Relaxed structures: RbNaAuBi

In RbNaAuBi, every Bi atom was replaced by As or Sb. Each began in the structure of RbNaAuBi, and the atoms and the lattice relaxed within its symmetry.

RbNaAuBi (Ama2), relaxed in LDA (GPAW):
{"group": "Ama2", "cell": {"a": 6.359, "b": 7.504, "c": 10.361}, "sites": [["Au", "4a", 0, 0, 0.302], ["Bi", "4b", 0.25, 0.2108, 0.8367], ["Na", "4b", 0.25, 0.3069, 0.1693], ["Rb", "4b", 0.25, 0.3038, 0.5061]]}

RbNaAuBi (Ama2), relaxed in r2SCAN+D4 (our DFT code):
{"group": "Ama2", "cell": {"a": 6.686, "b": 7.591, "c": 10.536}, "sites": [["Au", "4a", 0, 0, 0.3027], ["Bi", "4b", 0.25, 0.2171, 0.8382], ["Na", "4b", 0.25, 0.3055, 0.1686], ["Rb", "4b", 0.25, 0.3008, 0.5047]]}

RbNaAuAs (Ama2), unstable to distortion according to a learned potential, relaxed in PBEsol (our DFT code):
{"group": "Ama2", "cell": {"a": 6.163, "b": 7.45, "c": 9.677}, "sites": [["As", "4b", 0.25, 0.2396, 0.8401], ["Au", "4a", 0, 0, 0.3192], ["Na", "4b", 0.25, 0.3428, 0.1526], ["Rb", "4b", 0.25, 0.3439, 0.5023]]}

RbNaAuAs (Ama2), unstable to distortion according to a learned potential, relaxed in LDA (GPAW):
{"group": "Ama2", "cell": {"a": 6.048, "b": 7.342, "c": 9.514}, "sites": [["As", "4b", 0.25, 0.2343, 0.84], ["Au", "4a", 0, 0, 0.3172], ["Na", "4b", 0.25, 0.3401, 0.1544], ["Rb", "4b", 0.25, 0.3421, 0.5026]]}

RbNaAuAs (Ama2), unstable to distortion according to a learned potential, relaxed in r2SCAN+D4 (our DFT code):
{"group": "Ama2", "cell": {"a": 6.251, "b": 7.462, "c": 9.669}, "sites": [["As", "4b", 0.25, 0.2407, 0.8405], ["Au", "4a", 0, 0, 0.3192], ["Na", "4b", 0.25, 0.3423, 0.1529], ["Rb", "4b", 0.25, 0.3431, 0.5016]]}

RbNaAuSb (Ama2), relaxed in PBEsol (our DFT code):
{"group": "Ama2", "cell": {"a": 6.396, "b": 7.609, "c": 10.326}, "sites": [["Au", "4a", 0, 0, 0.3077], ["Na", "4b", 0.25, 0.323, 0.1658], ["Rb", "4b", 0.25, 0.3203, 0.5042], ["Sb", "4b", 0.25, 0.2259, 0.8365]]}

RbNaAuSb (Ama2), relaxed in LDA (GPAW):
{"group": "Ama2", "cell": {"a": 6.274, "b": 7.477, "c": 10.14}, "sites": [["Au", "4a", 0, 0, 0.3059], ["Na", "4b", 0.25, 0.3199, 0.1668], ["Rb", "4b", 0.25, 0.318, 0.5046], ["Sb", "4b", 0.25, 0.2218, 0.8369]]}

RbNaAuSb (Ama2), relaxed in r2SCAN+D4 (our DFT code):
{"group": "Ama2", "cell": {"a": 6.558, "b": 7.591, "c": 10.313}, "sites": [["Au", "4a", 0, 0, 0.3072], ["Na", "4b", 0.25, 0.3205, 0.1658], ["Rb", "4b", 0.25, 0.3166, 0.5032], ["Sb", "4b", 0.25, 0.228, 0.838]]}
